Crystal record: Pb3Zn2S2Se3 (R3m)

Pb3Zn2S2Se3 was derived from Pb3Sn2S2Se3 (R3m; itself made from PbSe by substitution) by replacing Sn by Zn.

Method
r2SCAN: meta-GGA DFT, gave the structure
HSE06: hybrid DFT, relaxed for itself

Computing times, on virtual CPUs of a shared AMD EPYC server
Method | k-points | One run
r2SCAN | 7×7×7 | 2.6 min on 1 CPU
r2SCAN+rVV10 | 7×7×7 | 74 s on 1 CPU
HSE06 | 4×4×4 | 1.9 min on 2 CPUs
LC-ωPBE | 4×4×4 | 3.2 min on 2 CPUs
One run is the wall time to compute the 10-atom cell from scratch, at fixed geometry with those k-points, plus any analysis of its bands, orbitals and charges, which differs between methods. Semilocal runs correct the energies, forces and stresses of HSE06 and LC-ωPBE for a coarse k-mesh, and a single run's time leaves them out.

A machine-learned potential finds that this structure, once disturbed, distorts and gains at least 94 meV per atom. Spin-orbit coupling is left out of the properties listed below, though the crystal holds Pb. The formation energy's elemental references include the S8 molecule. The HSE06 k-mesh is coarse, which can put its gap about 0.05 eV off. A review of the runs doubts the band gap from PBEsol, as this method may have relaxed the cell to another structure than the given one.

Structure
data_Pb3Zn2S2Se3
_symmetry_space_group_name_H-M 'R3m'
_symmetry_Int_Tables_number 160
_cell_length_a 4.039
_cell_length_b 4.039
_cell_length_c 53.88
_cell_angle_alpha 90
_cell_angle_beta 90
_cell_angle_gamma 120
loop_
_atom_site_label
_atom_site_fract_x
_atom_site_fract_y
_atom_site_fract_z
S1 0 0 0.5003
S2 0 0 0.7047
Se1 0 0 0.2973
Se2 0 0 0.9087
Se3 0 0 0.113
Zn1 0 0 0.5915
Zn2 0 0 0.7955
Pb1 0 0 0.9949
Pb2 0 0 0.1949
Pb3 0 0 0.3992

Properties
Property | r2SCAN | HSE06
Band gap (eV) | 0.93 | 1.20
Formation energy (eV/atom) | −0.598 | −0.546
Volume per atom (Å³) | 25.38 | 25.57
Harmonic-mean hole mass (m_e) | 0.53 | 0.52

In r2SCAN the gap is indirect; the valence edge is mainly Se p, S p and Pb s; the conduction edge is mainly Pb p and Zn s. LC-ωPBE typically makes a semiconductor's gap 4.5 eV too wide. The hybrid LC-ωPBE in a DFT program disagrees on the band gap, giving 5.27 eV. PBEsol in a DFT program disagrees on the band gap, giving 0.00 eV.

Stability
At 0 K, r2SCAN finds it unstable, with imaginary vibration at the zone centre (down to 31i cm⁻¹), though PBEsol in a DFT program finds no imaginary vibration at the zone centre.